Relaxed structures: AgBC4N4

Hydrostatic pressure was applied to AgBC4N4. The atoms and the lattice relaxed at each pressure.

AgBC4N4 (P-43m), relaxed in WC (Quantum ESPRESSO):
{"group": "P-43m", "cell": {"a": 5.705}, "sites": [["Ag", "1a", 0, 0, 0], ["B", "1b", 0.5, 0.5, 0.5], ["C", "4e", 0.3401, 0.3401, 0.3401], ["N", "4e", 0.2224, 0.2224, 0.2224]]}

AgBC4N4 (P-43m), relaxed in B1WC (VASP):
{"group": "P-43m", "cell": {"a": 5.711}, "sites": [["Ag", "1a", 0, 0, 0], ["B", "1b", 0.5, 0.5, 0.5], ["C", "4e", 0.3404, 0.3404, 0.3404], ["N", "4e", 0.2239, 0.2239, 0.2239]]}

AgBC4N4 (P-43m), relaxed in vdW-DF-cx (SIESTA):
{"group": "P-43m", "cell": {"a": 5.74}, "sites": [["Ag", "1a", 0, 0, 0], ["B", "1b", 0.5, 0.5, 0.5], ["C", "4e", 0.3394, 0.3394, 0.3394], ["N", "4e", 0.2204, 0.2204, 0.2204]]}

AgBC4N4 (P-43m), at 1.5 GPa, relaxed in HSE06 (VASP):
{"group": "P-43m", "cell": {"a": 5.705}, "sites": [["Ag", "1a", 0, 0, 0], ["B", "1b", 0.5, 0.5, 0.5], ["C", "4e", 0.3409, 0.3409, 0.3409], ["N", "4e", 0.2246, 0.2246, 0.2246]]}

AgBC4N4 (P-43m), at 1.5 GPa, relaxed in PBEsol (GPAW):
{"group": "P-43m", "cell": {"a": 5.622}, "sites": [["Ag", "1a", 0, 0, 0], ["B", "1b", 0.5, 0.5, 0.5], ["C", "4e", 0.3389, 0.3389, 0.3389], ["N", "4e", 0.2201, 0.2201, 0.2201]]}

AgBC4N4 (P-43m), at 1.5 GPa, relaxed in r2SCAN (VASP):
{"group": "P-43m", "cell": {"a": 5.669}, "sites": [["Ag", "1a", 0, 0, 0], ["B", "1b", 0.5, 0.5, 0.5], ["C", "4e", 0.3399, 0.3399, 0.3399], ["N", "4e", 0.2224, 0.2224, 0.2224]]}

AgBC4N4 (P-43m), at 1.5 GPa, relaxed in WC (Quantum ESPRESSO):
{"group": "P-43m", "cell": {"a": 5.643}, "sites": [["Ag", "1a", 0, 0, 0], ["B", "1b", 0.5, 0.5, 0.5], ["C", "4e", 0.3394, 0.3394, 0.3394], ["N", "4e", 0.2206, 0.2206, 0.2206]]}

AgBC4N4 (P-43m), at 1.5 GPa, relaxed in B1WC (VASP):
{"group": "P-43m", "cell": {"a": 5.645}, "sites": [["Ag", "1a", 0, 0, 0], ["B", "1b", 0.5, 0.5, 0.5], ["C", "4e", 0.3396, 0.3396, 0.3396], ["N", "4e", 0.222, 0.222, 0.222]]}

AgBC4N4 (P-43m), at 1.5 GPa, relaxed in vdW-DF-cx (SIESTA):
{"group": "P-43m", "cell": {"a": 5.681}, "sites": [["Ag", "1a", 0, 0, 0], ["B", "1b", 0.5, 0.5, 0.5], ["C", "4e", 0.3389, 0.3389, 0.3389], ["N", "4e", 0.2188, 0.2188, 0.2188]]}

AgBC4N4 (P-43m), at 3 GPa, relaxed in HSE06 (VASP):
{"group": "P-43m", "cell": {"a": 5.645}, "sites": [["Ag", "1a", 0, 0, 0], ["B", "1b", 0.5, 0.5, 0.5], ["C", "4e", 0.3401, 0.3401, 0.3401], ["N", "4e", 0.2228, 0.2228, 0.2228]]}

AgBC4N4 (P-43m), at 3 GPa, relaxed in PBEsol (GPAW):
{"group": "P-43m", "cell": {"a": 5.574}, "sites": [["Ag", "1a", 0, 0, 0], ["B", "1b", 0.5, 0.5, 0.5], ["C", "4e", 0.3385, 0.3385, 0.3385], ["N", "4e", 0.2188, 0.2188, 0.2188]]}

AgBC4N4 (P-43m), at 3 GPa, relaxed in r2SCAN (VASP):
{"group": "P-43m", "cell": {"a": 5.614}, "sites": [["Ag", "1a", 0, 0, 0], ["B", "1b", 0.5, 0.5, 0.5], ["C", "4e", 0.3393, 0.3393, 0.3393], ["N", "4e", 0.2209, 0.2209, 0.2209]]}

AgBC4N4 (P-43m), at 3 GPa, relaxed in WC (Quantum ESPRESSO):
{"group": "P-43m", "cell": {"a": 5.593}, "sites": [["Ag", "1a", 0, 0, 0], ["B", "1b", 0.5, 0.5, 0.5], ["C", "4e", 0.339, 0.339, 0.339], ["N", "4e", 0.2193, 0.2193, 0.2193]]}

AgBC4N4 (P-43m), at 3 GPa, relaxed in B1WC (VASP):
{"group": "P-43m", "cell": {"a": 5.594}, "sites": [["Ag", "1a", 0, 0, 0], ["B", "1b", 0.5, 0.5, 0.5], ["C", "4e", 0.3391, 0.3391, 0.3391], ["N", "4e", 0.2205, 0.2205, 0.2205]]}

AgBC4N4 (P-43m), at 3 GPa, relaxed in vdW-DF-cx (SIESTA):
{"group": "P-43m", "cell": {"a": 5.631}, "sites": [["Ag", "1a", 0, 0, 0], ["B", "1b", 0.5, 0.5, 0.5], ["C", "4e", 0.3385, 0.3385, 0.3385], ["N", "4e", 0.2176, 0.2176, 0.2176]]}

AgBC4N4 (P-43m), at 6 GPa, relaxed in HSE06 (VASP):
{"group": "P-43m", "cell": {"a": 5.551}, "sites": [["Ag", "1a", 0, 0, 0], ["B", "1b", 0.5, 0.5, 0.5], ["C", "4e", 0.3392, 0.3392, 0.3392], ["N", "4e", 0.2203, 0.2203, 0.2203]]}

AgBC4N4 (P-43m), at 6 GPa, relaxed in PBEsol (GPAW):
{"group": "P-43m", "cell": {"a": 5.495}, "sites": [["Ag", "1a", 0, 0, 0], ["B", "1b", 0.5, 0.5, 0.5], ["C", "4e", 0.338, 0.338, 0.338], ["N", "4e", 0.217, 0.217, 0.217]]}

AgBC4N4 (P-43m), at 6 GPa, relaxed in r2SCAN (VASP):
{"group": "P-43m", "cell": {"a": 5.528}, "sites": [["Ag", "1a", 0, 0, 0], ["B", "1b", 0.5, 0.5, 0.5], ["C", "4e", 0.3386, 0.3386, 0.3386], ["N", "4e", 0.2187, 0.2187, 0.2187]]}

AgBC4N4 (P-43m), at 6 GPa, relaxed in WC (Quantum ESPRESSO):
{"group": "P-43m", "cell": {"a": 5.512}, "sites": [["Ag", "1a", 0, 0, 0], ["B", "1b", 0.5, 0.5, 0.5], ["C", "4e", 0.3385, 0.3385, 0.3385], ["N", "4e", 0.2174, 0.2174, 0.2174]]}

AgBC4N4 (P-43m), at 6 GPa, relaxed in B1WC (VASP):
{"group": "P-43m", "cell": {"a": 5.51}, "sites": [["Ag", "1a", 0, 0, 0], ["B", "1b", 0.5, 0.5, 0.5], ["C", "4e", 0.3384, 0.3384, 0.3384], ["N", "4e", 0.2185, 0.2185, 0.2185]]}

AgBC4N4 (P-43m), at 6 GPa, relaxed in vdW-DF-cx (SIESTA):
{"group": "P-43m", "cell": {"a": 5.552}, "sites": [["Ag", "1a", 0, 0, 0], ["B", "1b", 0.5, 0.5, 0.5], ["C", "4e", 0.3381, 0.3381, 0.3381], ["N", "4e", 0.2159, 0.2159, 0.2159]]}
